Relaxed structures: In3Se4

In In3Se4, one Se atom in 16 was replaced by P, S or Te. All runs used one cell of 28 atoms, in which the atoms and the lattice relaxed.

In3Se4 (P-43m), relaxed in r2SCAN:
{"group": "P-43m", "cell": {"a": 6.028}, "sites": [["In", "3c", 0, 0.5, 0.5], ["Se", "4e", 0.2356, 0.2356, 0.7644]]}

In3Se4 (P-43m), relaxed in HSE03:
{"group": "P-43m", "cell": {"a": 6.053}, "sites": [["In", "3c", 0, 0.5, 0.5], ["Se", "4e", 0.2382, 0.2382, 0.7618]]}

P substituting for Se in In3Se4 (P-43m), 1 in 16, relaxed in r2SCAN:
{"group": "R3m", "cell": {"a": 16.847, "c": 10.422}, "sites": [["In", "9b", 0.0831, 0.1662, 0.6646], ["In", "9b", 0.1538, 0.0769, 0.329], ["In", "18c", 0.0017, 0.2504, 0.005], ["P", "3a", 0, 0, 0.2188], ["Se", "9b", 0.0775, 0.155, 0.919], ["Se", "9b", 0.1675, 0.3349, 0.5694], ["Se", "9b", 0.1782, 0.0891, 0.5825], ["Se", "18c", 0.0099, 0.2534, 0.2596]]}

P substituting for Se in In3Se4 (P-43m), 1 in 16, relaxed in PBEsol:
{"group": "R3m", "cell": {"a": 16.662, "c": 10.246}, "sites": [["In", "9b", 0.083, 0.1661, 0.6652], ["In", "9b", 0.1535, 0.0768, 0.3284], ["In", "18c", 0.0014, 0.2504, 0.0041], ["P", "3a", 0, 0, 0.2117], ["Se", "9b", 0.0751, 0.1502, 0.9226], ["Se", "9b", 0.1672, 0.3344, 0.563], ["Se", "9b", 0.1815, 0.0907, 0.585], ["Se", "18c", 0.0139, 0.2553, 0.2618]]}

P substituting for Se in In3Se4 (P-43m), 1 in 16, relaxed in HSE06:
{"group": "R3m", "cell": {"a": 16.883, "c": 10.463}, "sites": [["In", "9b", 0.083, 0.166, 0.6648], ["In", "9b", 0.1538, 0.0769, 0.329], ["In", "18c", 0.0017, 0.2505, 0.0052], ["P", "3a", 0, 0, 0.2206], ["Se", "9b", 0.0784, 0.1567, 0.9182], ["Se", "9b", 0.1674, 0.3349, 0.5723], ["Se", "9b", 0.1765, 0.0883, 0.5815], ["Se", "18c", 0.0084, 0.2526, 0.2585]]}

P substituting for Se in In3Se4 (P-43m), 1 in 16, relaxed in HSE03:
{"group": "R3m", "cell": {"a": 16.906, "c": 10.461}, "sites": [["In", "9b", 0.083, 0.1661, 0.6649], ["In", "9b", 0.1538, 0.0769, 0.3289], ["In", "18c", 0.0017, 0.2505, 0.0049], ["P", "3a", 0, 0, 0.2202], ["Se", "9b", 0.0783, 0.1566, 0.9186], ["Se", "9b", 0.1674, 0.3348, 0.572], ["Se", "9b", 0.1765, 0.0883, 0.5819], ["Se", "18c", 0.0085, 0.2527, 0.2586]]}

S substituting for Se in In3Se4 (P-43m), 1 in 16, relaxed in r2SCAN:
{"group": "R3m", "cell": {"a": 16.988, "c": 10.439}, "sites": [["In", "9b", 0.0831, 0.1661, 0.6672], ["In", "9b", 0.1632, 0.0816, 0.332], ["In", "18c", 0.0005, 0.251, 0.9993], ["S", "3a", 0, 0, 0.2505], ["Se", "9b", 0.0008, 0.5004, 0.2352], ["Se", "9b", 0.0782, 0.1564, 0.9213], ["Se", "9b", 0.1764, 0.0882, 0.5876], ["Se", "18c", 0.0106, 0.254, 0.254]]}

S substituting for Se in In3Se4 (P-43m), 1 in 16, relaxed in PBEsol:
{"group": "R3m", "cell": {"a": 16.762, "c": 10.327}, "sites": [["In", "9b", 0.0831, 0.1662, 0.6668], ["In", "9b", 0.1637, 0.0818, 0.3327], ["In", "18c", 0.0007, 0.251, 0.9994], ["S", "3a", 0, 0, 0.2468], ["Se", "9b", 0.0006, 0.5003, 0.2293], ["Se", "9b", 0.0762, 0.1525, 0.9223], ["Se", "9b", 0.1807, 0.0904, 0.5893], ["Se", "18c", 0.0147, 0.256, 0.256]]}

S substituting for Se in In3Se4 (P-43m), 1 in 16, relaxed in HSE06:
{"group": "R3m", "cell": {"a": 17.038, "c": 10.486}, "sites": [["In", "9b", 0.083, 0.1659, 0.6676], ["In", "9b", 0.1634, 0.0817, 0.3325], ["In", "18c", 0.0004, 0.2511, 0.999], ["S", "3a", 0, 0, 0.2552], ["Se", "9b", 0.0012, 0.5006, 0.2379], ["Se", "9b", 0.0792, 0.1584, 0.9201], ["Se", "9b", 0.1746, 0.0873, 0.5876], ["Se", "18c", 0.0086, 0.2532, 0.2523]]}

S substituting for Se in In3Se4 (P-43m), 1 in 16, relaxed in HSE03:
{"group": "R3m", "cell": {"a": 17.052, "c": 10.497}, "sites": [["In", "9b", 0.083, 0.166, 0.6674], ["In", "9b", 0.1633, 0.0817, 0.3324], ["In", "18c", 0.0005, 0.2511, 0.9992], ["S", "3a", 0, 0, 0.2548], ["Se", "9b", 0.0011, 0.5005, 0.2377], ["Se", "9b", 0.0791, 0.1583, 0.9201], ["Se", "9b", 0.1748, 0.0874, 0.5873], ["Se", "18c", 0.0088, 0.2532, 0.2526]]}
